Relaxed structures: Hf3TiC4

One point defect at a time was put into Hf3TiC4: C vacancy (next to 6 Hf); Hf vacancy (site 1 of 2); Hf vacancy (site 2 of 2). The perfect cell has 32 atoms. Its lattice was held, and the atoms relaxed.

A neutral C vacancy (next to 6 Hf) in Hf3TiC4 (R-3m), 32-atom cell, relaxed in LDA (VASP):
{"group": "R3m", "cell": {"a": 6.383, "c": 31.143}, "sites": [["C", "3a", 0, 0, 0.127], ["C", "3a", 0, 0, 0.625], ["C", "3a", 0, 0, 0.8717], ["C", "9b", 0.0001, 0.5, 0.3761], ["C", "9b", 0.0002, 0.5001, 0.8718], ["C", "9b", 0.0017, 0.5009, 0.1277], ["C", "9b", 0.1674, 0.3348, 0.9577], ["Hf", "3a", 0, 0, 0.0004], ["Hf", "3a", 0, 0, 0.2479], ["Hf", "3a", 0, 0, 0.7518], ["Hf", "9b", 0.0077, 0.5038, 0.7539], ["Hf", "9b", 0.1672, 0.3344, 0.5805], ["Hf", "9b", 0.1704, 0.3408, 0.3318], ["Ti", "3a", 0, 0, 0.4998], ["Ti", "9b", 0.002, 0.501, 0.5006]]}

A neutral Hf vacancy (site 1 of 2) in Hf3TiC4 (R-3m), 32-atom cell, relaxed in LDA (VASP):
{"group": "R3m", "cell": {"a": 6.383, "c": 31.143}, "sites": [["C", "3a", 0, 0, 0.1234], ["C", "3a", 0, 0, 0.3725], ["C", "3a", 0, 0, 0.6288], ["C", "3a", 0, 0, 0.8756], ["C", "9b", 0, 0.5, 0.6279], ["C", "9b", 0.0004, 0.5002, 0.8764], ["C", "9b", 0.0106, 0.5053, 0.1252], ["C", "9b", 0.1712, 0.3425, 0.7032], ["Hf", "3a", 0, 0, 0.2529], ["Hf", "3a", 0, 0, 0.5008], ["Hf", "9b", 0.0034, 0.5017, 0.4988], ["Hf", "9b", 0.1669, 0.3339, 0.5856], ["Hf", "9b", 0.1671, 0.3343, 0.0812], ["Ti", "3a", 0, 0, 0.9998], ["Ti", "9b", 0.1705, 0.3411, 0.3347]]}

A neutral Hf vacancy (site 2 of 2) in Hf3TiC4 (R-3m), 32-atom cell, relaxed in LDA (VASP):
{"group": "R-3m", "cell": {"a": 6.383, "c": 31.143}, "sites": [["C", "6c", 0, 0, 0.1276], ["C", "6c", 0, 0, 0.3756], ["C", "18h", 0.0004, 0.5002, 0.1284], ["C", "18h", 0.0103, 0.5052, 0.3776], ["Hf", "6c", 0, 0, 0.2472], ["Hf", "9e", 0, 0.5, 0], ["Hf", "18h", 0.0036, 0.5018, 0.7509], ["Ti", "3b", 0, 0, 0.5], ["Ti", "9d", 0, 0.5, 0.5]]}
